Relaxed structures: BaCaZnTe3

One point defect at a time was put into BaCaZnTe3: Zn vacancy; Ba vacancy. The perfect cell has 36 atoms. Its lattice was held, and the atoms relaxed.

BaCaZnTe3 (Cmcm), relaxed in PBEsol:
{"group": "Cmcm", "cell": {"a": 4.456, "b": 14.745, "c": 11.633}, "sites": [["Ba", "4c", 0, 0.2486, 0.25], ["Ca", "4a", 0, 0, 0], ["Te", "4c", 0, 0.0711, 0.75], ["Te", "8f", 0, 0.3586, 0.5665], ["Zn", "4c", 0, 0.4632, 0.75]]}

A neutral Zn vacancy in BaCaZnTe3 (Cmcm), 36-atom cell, spin-polarized, relaxed in r2SCAN:
{"group": "Amm2", "cell": {"a": 11.864, "b": 13.568, "c": 15.07}, "sites": [["Ba", "2a", 0, 0, 0.5822], ["Ba", "2b", 0.5, 0, 0.0765], ["Ba", "4d", 0, 0.1663, 0.0832], ["Ba", "4e", 0.5, 0.1681, 0.5839], ["Ca", "4c", 0.2512, 0, 0.3331], ["Ca", "8f", 0.2544, 0.1666, 0.8329], ["Te", "2a", 0, 0, 0.2646], ["Te", "2b", 0.5, 0, 0.4034], ["Te", "4c", 0.1812, 0, 0.9716], ["Te", "4c", 0.3298, 0, 0.696], ["Te", "4d", 0, 0.1662, 0.7642], ["Te", "4e", 0.5, 0.1739, 0.9025], ["Te", "8f", 0.1811, 0.1666, 0.4724], ["Te", "8f", 0.3191, 0.1646, 0.1942], ["Zn", "2a", 0, 0, 0.8704], ["Zn", "4d", 0, 0.1667, 0.3706], ["Zn", "4e", 0.5, 0.166, 0.2991]]}

A neutral Zn vacancy in BaCaZnTe3 (Cmcm), 36-atom cell, spin-polarized, relaxed in PBEsol (doubtful):
{"group": "Amm2", "cell": {"a": 11.633, "b": 13.369, "c": 14.745}, "sites": [["Ba", "2a", 0, 0, 0.589], ["Ba", "2b", 0.5, 0, 0.0746], ["Ba", "4d", 0, 0.1667, 0.0833], ["Ba", "4e", 0.5, 0.1634, 0.5892], ["Ca", "4c", 0.2509, 0, 0.3339], ["Ca", "8f", 0.2547, 0.1645, 0.8308], ["Te", "2a", 0, 0, 0.264], ["Te", "2b", 0.5, 0, 0.4052], ["Te", "4c", 0.1841, 0, 0.9747], ["Te", "4c", 0.3, 0, 0.6836], ["Te", "4d", 0, 0.1686, 0.7655], ["Te", "4e", 0.5, 0.1746, 0.9035], ["Te", "8f", 0.1845, 0.167, 0.4756], ["Te", "8f", 0.3164, 0.1643, 0.1909], ["Zn", "2a", 0, 0, 0.8706], ["Zn", "4d", 0, 0.1653, 0.373], ["Zn", "4e", 0.5, 0.1651, 0.2987]]}

A neutral Ba vacancy in BaCaZnTe3 (Cmcm), 36-atom cell, relaxed in r2SCAN:
{"group": "Amm2", "cell": {"a": 11.864, "b": 13.568, "c": 15.07}, "sites": [["Ba", "2a", 0, 0, 0.5838], ["Ba", "4d", 0, 0.1658, 0.0844], ["Ba", "4e", 0.5, 0.1754, 0.5827], ["Ca", "4c", 0.2525, 0, 0.3324], ["Ca", "8f", 0.2515, 0.1663, 0.8333], ["Te", "2a", 0, 0, 0.2655], ["Te", "2b", 0.5, 0, 0.4033], ["Te", "4c", 0.1811, 0, 0.9713], ["Te", "4c", 0.3199, 0, 0.6923], ["Te", "4d", 0, 0.1667, 0.764], ["Te", "4e", 0.5, 0.1652, 0.901], ["Te", "8f", 0.1807, 0.167, 0.4725], ["Te", "8f", 0.3157, 0.1668, 0.1959], ["Zn", "2a", 0, 0, 0.8724], ["Zn", "2b", 0.5, 0, 0.7976], ["Zn", "4d", 0, 0.1674, 0.3703], ["Zn", "4e", 0.5, 0.1688, 0.2944]]}

A neutral Ba vacancy in BaCaZnTe3 (Cmcm), 36-atom cell, relaxed in PBEsol:
{"group": "Amm2", "cell": {"a": 11.633, "b": 13.369, "c": 14.745}, "sites": [["Ba", "2a", 0, 0, 0.5837], ["Ba", "4d", 0, 0.1656, 0.0845], ["Ba", "4e", 0.5, 0.1744, 0.5828], ["Ca", "4c", 0.2523, 0, 0.3323], ["Ca", "8f", 0.2515, 0.1666, 0.8328], ["Te", "2a", 0, 0, 0.2648], ["Te", "2b", 0.5, 0, 0.4042], ["Te", "4c", 0.185, 0, 0.9745], ["Te", "4c", 0.317, 0, 0.689], ["Te", "4d", 0, 0.1664, 0.7632], ["Te", "4e", 0.5, 0.1643, 0.9028], ["Te", "8f", 0.1837, 0.1671, 0.4757], ["Te", "8f", 0.3133, 0.1662, 0.1924], ["Zn", "2a", 0, 0, 0.8741], ["Zn", "2b", 0.5, 0, 0.7963], ["Zn", "4d", 0, 0.1677, 0.3711], ["Zn", "4e", 0.5, 0.1691, 0.2942]]}
